Crystal record: NbSiCSn (R3m)

This crystal was built from GeSiCSn (R3m; itself made from SiC by substitution) by replacing Ge by Pb, then replacing Pb by Nb.

Structure relaxed by rev-vdW-DF2 in the program VASP.

Computing times, on virtual CPUs of a shared server
Method | k-points | One run
rev-vdW-DF2 (VASP) | 14×14×14 | 4.9 min on 1 CPU
r2SCAN+rVV10 (VASP) | 14×14×14 | 11 min on 1 CPU
One run is the wall time to compute the 4-atom cell from scratch, at fixed geometry with those k-points, plus any analysis of its bands, orbitals and charges, which differs between methods.

A machine-learned potential finds that this structure, once disturbed, distorts and gains at least 202 meV per atom. The density of states is a broadened average over interpolated bands, and can be 20% or more from the value at the Fermi level itself. The formation energy's elemental references include diamond-cubic C. The Fermi velocity is from interpolated bands, which at times puts it 10 to 20% too low.

The crystal is trigonal (R3m). Its primitive cell in POSCAR format:
NbSiCSn
1.0
1.5431 2.6727 0
-1.5431 2.6727 0
0 -1.7818 7.9281
C Si Nb Sn
1 1 1 1
Direct
0.9965 0.9965 0.9895
0.6366 0.6366 0.9098
0.5259 0.5259 0.5776
0.091 0.091 0.2731

Formation energy (eV/atom): rev-vdW-DF2 gives 0.354
Volume per atom (Å³): rev-vdW-DF2 gives 16.35
Density of states at E_F (states/eV per atom): rev-vdW-DF2 gives 0.58
Mean Fermi velocity (10⁵ m/s): rev-vdW-DF2 gives 4.4

It has no band gap in rev-vdW-DF2, and the states at the Fermi level are mainly Nb d.

In rev-vdW-DF2 it is unstable against its elements.